Relaxed structures: Ga3Al4N3As4

Shear strain was applied to Ga3Al4N3As4 between [010] and [001]. The strain is the decrease of the right angle between them, in hundredths of a radian. Indices refer to the conventional cell of the ordered crystal (Imm2). On the tetragonal axes of the simpler crystal in which Al and Ga aren't told apart, [001] is of the type <001> and [010] is of the type <100>. Only the atoms relaxed in the strained cells.

Ga3Al4N3As4 (Imm2), relaxed in PBEsol (Quantum ESPRESSO):
{"group": "Imm2", "cell": {"a": 3.625, "b": 3.661, "c": 35.593}, "sites": [["Al", "2a", 0, 0, 0.1489], ["Al", "2a", 0, 0, 0.2837], ["Al", "2a", 0, 0, 0.5629], ["Al", "2a", 0, 0, 0.6971], ["As", "2b", 0, 0.5, 0.3266], ["As", "2b", 0, 0.5, 0.4679], ["As", "2b", 0, 0.5, 0.6057], ["As", "2b", 0, 0.5, 0.7406], ["Ga", "2a", 0, 0, 0.011], ["Ga", "2a", 0, 0, 0.4254], ["Ga", "2a", 0, 0, 0.8702], ["N", "2b", 0, 0.5, 0.039], ["N", "2b", 0, 0.5, 0.1734], ["N", "2b", 0, 0.5, 0.8976]]}

Ga3Al4N3As4 (Imm2), +2.25% shear strain between [010] and [001], relaxed in r2SCAN (VASP):
{"group": "Cm", "cell": {"a": 35.664, "b": 3.633, "c": 3.663, "beta": 94.6}, "sites": [["Al", "2a", 0.2164, 0.5, 0.7085], ["Al", "2a", 0.3023, 0, 0.3081], ["Al", "2a", 0.3515, 0.5, 0.8507], ["Al", "2a", 0.4366, 0, 0.4367], ["As", "2a", 0.0321, 0.5, 0.0354], ["As", "2a", 0.1736, 0.5, 0.1716], ["As", "2a", 0.2591, 0, 0.7714], ["As", "2a", 0.3941, 0, 0.9005], ["Ga", "2a", 0.0746, 0.5, 0.5725], ["Ga", "2a", 0.1306, 0, 0.1236], ["Ga", "2a", 0.4894, 0.5, 0.9828], ["N", "2a", 0.1026, 0, 0.5992], ["N", "2a", 0.3264, 0.5, 0.3297], ["N", "2a", 0.4608, 0.5, 0.4594]]}

Ga3Al4N3As4 (Imm2), +2.25% shear strain between [010] and [001], relaxed in PBEsol (Quantum ESPRESSO):
{"group": "Cm", "cell": {"a": 35.7, "b": 3.625, "c": 3.661, "beta": 94.6}, "sites": [["Al", "2a", 0.2164, 0.5, 0.7025], ["Al", "2a", 0.3029, 0, 0.3119], ["Al", "2a", 0.351, 0.5, 0.8512], ["Al", "2a", 0.4371, 0, 0.4386], ["As", "2a", 0.0321, 0.5, 0.0358], ["As", "2a", 0.1734, 0.5, 0.1662], ["As", "2a", 0.2594, 0, 0.7756], ["As", "2a", 0.3942, 0, 0.9024], ["Ga", "2a", 0.0746, 0.5, 0.5725], ["Ga", "2a", 0.1299, 0, 0.1208], ["Ga", "2a", 0.489, 0.5, 0.9831], ["N", "2a", 0.1024, 0, 0.5977], ["N", "2a", 0.3266, 0.5, 0.3312], ["N", "2a", 0.461, 0.5, 0.4606]]}

Ga3Al4N3As4 (Imm2), +4.5% shear strain between [010] and [001], relaxed in r2SCAN (VASP):
{"group": "Cm", "cell": {"a": 35.589, "b": 3.633, "c": 3.664, "beta": 93.32}, "sites": [["Al", "2a", 0.2165, 0.5, 0.6994], ["Al", "2a", 0.3023, 0, 0.3138], ["Al", "2a", 0.3514, 0.5, 0.8497], ["Al", "2a", 0.4366, 0, 0.4379], ["As", "2a", 0.0321, 0.5, 0.0387], ["As", "2a", 0.1736, 0.5, 0.1683], ["As", "2a", 0.259, 0, 0.7832], ["As", "2a", 0.394, 0, 0.9076], ["Ga", "2a", 0.0747, 0.5, 0.5704], ["Ga", "2a", 0.1307, 0, 0.1151], ["Ga", "2a", 0.4894, 0.5, 0.979], ["N", "2a", 0.1026, 0, 0.5949], ["N", "2a", 0.3263, 0.5, 0.3327], ["N", "2a", 0.4607, 0.5, 0.4594]]}

Ga3Al4N3As4 (Imm2), +4.5% shear strain between [010] and [001], relaxed in PBEsol (Quantum ESPRESSO):
{"group": "Cm", "cell": {"a": 35.625, "b": 3.625, "c": 3.662, "beta": 93.32}, "sites": [["Al", "2a", 0.2166, 0.5, 0.6893], ["Al", "2a", 0.3029, 0, 0.3205], ["Al", "2a", 0.3511, 0.5, 0.8515], ["Al", "2a", 0.4371, 0, 0.4399], ["As", "2a", 0.032, 0.5, 0.0395], ["As", "2a", 0.1735, 0.5, 0.1593], ["As", "2a", 0.2592, 0, 0.7911], ["As", "2a", 0.3942, 0, 0.9103], ["Ga", "2a", 0.0746, 0.5, 0.5705], ["Ga", "2a", 0.1299, 0, 0.1121], ["Ga", "2a", 0.489, 0.5, 0.9771], ["N", "2a", 0.1024, 0, 0.5931], ["N", "2a", 0.3265, 0.5, 0.3358], ["N", "2a", 0.4609, 0.5, 0.4602]]}

Ga3Al4N3As4 (Imm2), +6.75% shear strain between [010] and [001], relaxed in r2SCAN (VASP):
{"group": "Cm", "cell": {"a": 35.518, "b": 3.633, "c": 3.665, "beta": 92.04}, "sites": [["Al", "2a", 0.0634, 0.5, 0.5638], ["Al", "2a", 0.1486, 0, 0.152], ["Al", "2a", 0.1977, 0.5, 0.6814], ["Al", "2a", 0.2833, 0, 0.3074], ["As", "2a", 0.1061, 0.5, 0.0878], ["As", "2a", 0.2411, 0.5, 0.2057], ["As", "2a", 0.3263, 0, 0.8326], ["As", "2a", 0.468, 0, 0.9563], ["Ga", "2a", 0.0106, 0, 0.0299], ["Ga", "2a", 0.3692, 0.5, 0.889], ["Ga", "2a", 0.4252, 0, 0.4291], ["N", "2a", 0.0393, 0, 0.5437], ["N", "2a", 0.1738, 0, 0.665], ["N", "2a", 0.3974, 0.5, 0.4064]]}

Ga3Al4N3As4 (Imm2), +6.75% shear strain between [010] and [001], relaxed in PBEsol (Quantum ESPRESSO):
{"group": "Cm", "cell": {"a": 35.554, "b": 3.625, "c": 3.663, "beta": 92.03}, "sites": [["Al", "2a", 0.063, 0.5, 0.5586], ["Al", "2a", 0.149, 0, 0.1484], ["Al", "2a", 0.1971, 0.5, 0.6714], ["Al", "2a", 0.2831, 0, 0.3235], ["As", "2a", 0.106, 0.5, 0.0818], ["As", "2a", 0.2411, 0.5, 0.1943], ["As", "2a", 0.3263, 0, 0.8471], ["As", "2a", 0.4681, 0, 0.9568], ["Ga", "2a", 0.011, 0, 0.0285], ["Ga", "2a", 0.37, 0.5, 0.8966], ["Ga", "2a", 0.4253, 0, 0.4315], ["N", "2a", 0.0391, 0, 0.5401], ["N", "2a", 0.1736, 0, 0.6597], ["N", "2a", 0.3975, 0.5, 0.4115]]}
